Crystal record: MgY2Ni2 (P4/mbm)

The starting structure is Materials Project mp-754185.

VASP relaxed the atoms and the lattice in PBE, with PBE PAW potentials (Mg, Ni_pv, Y_sv), a 520 eV cutoff, Gaussian smearing of 0.1 eV and 4×4×7 k-points along the computed cell's own vectors. The spins are collinear and spin–orbit coupling is left out, so no moment has an orbital part. An atom's moment is the part within a sphere round it, so the atoms' moments needn't add up to the cell's.

Computing times, on virtual CPUs of a shared Intel Xeon server
Method | k-points | Work | Runs | Total CPU time
PBE (VASP) | 4×4×7 | 1 cell of 10 atoms, relaxed | 8 | 14 h
A total includes any relaxation, mostly from another method's geometry, and further runs for band edges, spin states, other properties or references, whose cells and meshes can differ.

The PBE formation energy is against the pure elements, each relaxed by the same method, and has no fitted corrections. In a test on known compounds, such values lay typically 0.05 eV per atom from measured enthalpies, and over 0.18 in one case of ten. It doesn't show whether the crystal is stable against other compounds.

The crystal is tetragonal, P4/mbm (No. 127), with a = 7.323 Å, c = 3.766 Å. These and the sites are of the conventional cell, and the computed one has 10 atoms.

Element | Site | Position | Spin moment in PBE (μB)
Mg | 2a | 0, 0, 0 | 0.00
Ni | 4g | 0.1200, 0.3800, 0 | 0.00
Y | 4h | 0.3262, 0.1738, 1/2 | 0.00

Net spin moment of the 10-atom cell: PBE gives 0.00 μB
Formation energy: PBE gives −0.381 eV/atom
Volume: PBE gives 20.20 Å³ per atom

In PBE the state given has no atom with a moment of 0.1 μB or more, and no gap or one of under 0.1 eV. Its spins started with sizes of 1.5 μB on Ni. The crystal was first relaxed from a start with parallel spins, and two other patterns of signs were then tried at that geometry. Both ended with much the same moments as the first. An order that wasn't tried may lie lower. The relaxation kept the symmetry of the atoms and their starting spins. Any distortions of under 0.02 Å were then averaged out.